Computed properties of LaWN2 (P4/mmm)

This crystal was derived from LaMoN2 (P4/mmm) by replacing Mo by W.

Method
r2SCAN: meta-GGA DFT (our DFT code), gave the structure
PBEsol: plane-wave DFT (our DFT code), relaxed for itself

Computing times, on virtual CPUs of a shared AMD EPYC server
Method | k-points | One run
r2SCAN (our DFT code) | 9×9×11 | 33 s on 1 CPU
r2SCAN (VASP) | 9×9×11 | not given
PBEsol (our DFT code) | 9×9×11 | 24 s on 1 CPU
TM (VASP) | 9×9×11 | not given
r2SCAN+SOC (our DFT code) | 9×9×11 | 52 s on 1 CPU
HSE06 (our DFT code) | 7×7×9 | 34 s on 2 CPUs
HSEsol+SOC (our DFT code) | 7×7×9 | 1.7 min on 6 CPUs
One run is the wall time to compute the 4-atom cell from scratch, at fixed geometry with those k-points, plus any analysis of its bands, orbitals and charges, which differs between methods.

A machine-learned potential finds that this structure, once disturbed, distorts and gains at least 48 meV per atom. The plasma energy is the unscreened one, from the bands' slopes on the Fermi surface, which was sampled on a fine grid of its own, and not on the k-mesh. It is not the plasmon's energy, which is shifted by transitions between bands. Among metals that have been measured, Drude fits to optical data mostly come within 10% of such values for simple and noble metals. They are up to about 40% lower for transition metals and their compounds, and lower still for strongly correlated ones. The mean over directions is a root mean square. Spin-orbit coupling can matter with W: in tests on metals with 5d elements, it lowered the plasma energy by 5% typically and 17% at most. The product ρλ of resistivity and mean free path follows from the Fermi surface alone, which was sampled on a fine grid of its own, and not on the k-mesh. It assumes one mean free path λ for all electrons, and gives neither ρ nor λ by itself. The smaller it is, the less resistivity a thin film's or wire's surfaces add. As a guide to real films it is rough: among metals that have been measured, fits to resistivity against thickness match it for some, and are larger for most, at times tenfold. The mean over directions is a harmonic one, and can be far from the value in any one direction: here the values in the basal plane and along c differ by a factor of up to 2.5. Spin-orbit coupling can matter with W: in tests on W and Pt, it raised ρλ by 10 to 25%.

Structure
The crystal is tetragonal, P4/mmm (No. 123), with a = 4.039 Å, c = 3.531 Å. Its sites are N 2e (0, 1/2, 1/2); W 1d (1/2, 1/2, 1/2); La 1a (0, 0, 0).

Properties
Formation energy (eV/atom): r2SCAN gives −1.181, PBEsol gives −1.160
Volume per atom (Å³): r2SCAN gives 14.40, PBEsol gives 13.98
Drude plasma energy (mean over directions), in eV: r2SCAN gives 5.63, PBEsol gives 5.59
Resistivity times mean free path, ρλ (mean over directions), in 10⁻¹⁶ Ω m²: r2SCAN gives 11.7, PBEsol gives 11.3

It has no band gap in r2SCAN, and the states at the Fermi level are mainly W d. It has none in HSE06 or HSEsol+SOC either. Local-orbital vdW-DF-C09 in the program SIESTA disagrees on the formation energy, giving −1.500 eV/atom.

Stability
At 0 K, PBEsol finds no imaginary vibration at the zone centre, though the machine-learned potential PET-OMat-S finds a vibration that is very soft or unstable.